Computed properties of CsMgBiBr6 (P312)

CsMgBiBr6 was modelled from CsCdBiBr6 (P312) by replacing Cd by Mg.

Method
We optimised the atoms and lattice with plane-wave r2SCAN in our DFT code, keeping the symmetry. We then ran the hybrid HSE06 (VASP) on the result. For comparison we relaxed it with PBEsol (VASP).

Computing times, on virtual CPUs of a shared AMD EPYC server
Method | k-points | One run
r2SCAN (our DFT code) | 4×4×3 | 47 s on 1 CPU
PBEsol (VASP) | 4×4×3 | not given
HISS (our DFT code) | 2×2×2 | 32 s on 1 CPU
HSE06 (VASP) | 2×2×2 | not given
HSE06+BSE (VASP) | 4×4×3 | not given
One run is the wall time to compute the 9-atom cell from scratch, at fixed geometry with those k-points, plus any analysis of its bands, orbitals and charges, which differs between methods. The time of a method with +BSE in its name includes its semilocal bands and screening, but not the run whose gap it borrows.

Spin-orbit coupling is left out of the properties listed below, though the crystal holds Bi. The formation energy's elemental references include the Br2 molecule.

Properties
Property | r2SCAN | HSE06 | PBEsol
Band gap (eV) | 3.91 | 4.38 | 3.46
Formation energy (eV/atom) | −1.538 | n/a | −1.395
Volume per atom (Å³) | 40.73 | n/a | 39.43
Mean static permittivity | 7.6 | n/a | 7.6
Bulk modulus (GPa) | n/a | n/a | 13
Harmonic-mean electron mass (m_e) | 1.151 | n/a | 0.954

In r2SCAN the gap is indirect; the valence edge is mainly Br p; the conduction edge is mainly Bi p and Br p. Excitons were added by the Bethe-Salpeter equation (HSE06+BSE, in VASP), on PBEsol bands moved rigidly to the gap of HSE06. In tests, such excitons' binding energies lay up to 35% above those of published calculations. The ions are held still. In a polar crystal their screening weakens the real binding, at times severalfold if it is well under 1 eV. The equation's k-mesh and limited bands can put its refractive index 5% off, or 10% near the absorption edge. HSE06's gap is often 1 to 3 eV too narrow in a wide-gap crystal, and about 1 eV in a thin film, which puts the excitons too low by as much, and an index up to 15% too high. In HSE06+BSE, the lowest direct exciton's binding energy is 1.12 eV, the lowest bright exciton's energy is 3.38 eV and the mean refractive index at 589 nm is 2.12. The binding energy counts from the smallest direct gap, and that exciton is bright.

Stability
At 0 K, r2SCAN finds no imaginary vibration at the zone centre, though PBEsol in our DFT code finds a vibration that is very soft or unstable.

Structure
The crystal is trigonal (P312). Its primitive cell in fractional coordinates:
a, b, c = 7.188, 7.188, 8.191 Å; α, β, γ = 90°, 90°, 120°
Br 0.3773 0.0194 0.6943
Br 0.9806 0.3579 0.6943
Br 0.6421 0.6227 0.6943
Br 0.9806 0.6227 0.3057
Br 0.6421 0.0194 0.3057
Br 0.3773 0.3579 0.3057
Mg 0.6667 0.3333 0.5
Cs 0 0 0
Bi 0.3333 0.6667 0.5

Cs has 6 Br at 3.64 Å; Mg has 6 Br at 2.69 Å; Bi has 6 Br at 2.87 Å.